Relaxed structures: MoSTe

In MoSTe, every Mo atom was replaced by W or Re. Each began in the structure of MoSTe, and the atoms and the lattice relaxed within its symmetry.

MoSTe (P63mc), relaxed in LDA (Quantum ESPRESSO):
{"group": "P6_3mc", "cell": {"a": 3.299, "c": 12.762}, "sites": [["Mo", "2b", "1/3", "2/3", 0.262], ["S", "2b", "1/3", "2/3", 0.8761], ["Te", "2b", "1/3", "2/3", 0.6119]]}

MoSTe (P63mc), relaxed in r2SCAN+rVV10 (VASP):
{"group": "P6_3mc", "cell": {"a": 3.354, "c": 13.171}, "sites": [["Mo", "2b", "1/3", "2/3", 0.261], ["S", "2b", "1/3", "2/3", 0.8723], ["Te", "2b", "1/3", "2/3", 0.6168]]}

MoSTe (P63mc), relaxed in optB88-vdW (CP2K):
{"group": "P6_3mc", "cell": {"a": 3.401, "c": 13.25}, "sites": [["Mo", "2b", "1/3", "2/3", 0.2616], ["S", "2b", "1/3", "2/3", 0.8724], ["Te", "2b", "1/3", "2/3", 0.616]]}

WSTe (P63mc), relaxed in r2SCAN+rVV10 (VASP):
{"group": "P6_3mc", "cell": {"a": 3.35, "c": 13.242}, "sites": [["S", "2b", "1/3", "2/3", 0.8722], ["Te", "2b", "1/3", "2/3", 0.617], ["W", "2b", "1/3", "2/3", 0.2608]]}

WSTe (P63mc), relaxed in optB88-vdW (CP2K):
{"group": "P6_3mc", "cell": {"a": 3.395, "c": 13.333}, "sites": [["S", "2b", "1/3", "2/3", 0.8719], ["Te", "2b", "1/3", "2/3", 0.6165], ["W", "2b", "1/3", "2/3", 0.2615]]}

ReSTe (P63mc), unstable to distortion according to a learned potential, relaxed in r2SCAN+D3(BJ) (VASP):
{"group": "P6_3mc", "cell": {"a": 3.278, "c": 13.308}, "sites": [["Re", "2b", "1/3", "2/3", 0.2653], ["S", "2b", "1/3", "2/3", 0.871], ["Te", "2b", "1/3", "2/3", 0.6138]]}

ReSTe (P63mc), unstable to distortion according to a learned potential, relaxed in rev-vdW-DF2 (VASP):
{"group": "P6_3mc", "cell": {"a": 3.271, "c": 13.375}, "sites": [["Re", "2b", "1/3", "2/3", 0.2656], ["S", "2b", "1/3", "2/3", 0.8727], ["Te", "2b", "1/3", "2/3", 0.6117]]}

ReSTe (P63mc), unstable to distortion according to a learned potential, relaxed in r2SCAN+rVV10 (VASP):
{"group": "P6_3mc", "cell": {"a": 3.285, "c": 13.387}, "sites": [["Re", "2b", "1/3", "2/3", 0.2652], ["S", "2b", "1/3", "2/3", 0.8704], ["Te", "2b", "1/3", "2/3", 0.6145]]}

ReSTe (P63mc), unstable to distortion according to a learned potential, relaxed in optB88-vdW (CP2K):
{"group": "P6_3mc", "cell": {"a": 3.343, "c": 13.42}, "sites": [["Re", "2b", "1/3", "2/3", 0.2663], ["S", "2b", "1/3", "2/3", 0.8702], ["Te", "2b", "1/3", "2/3", 0.6135]]}
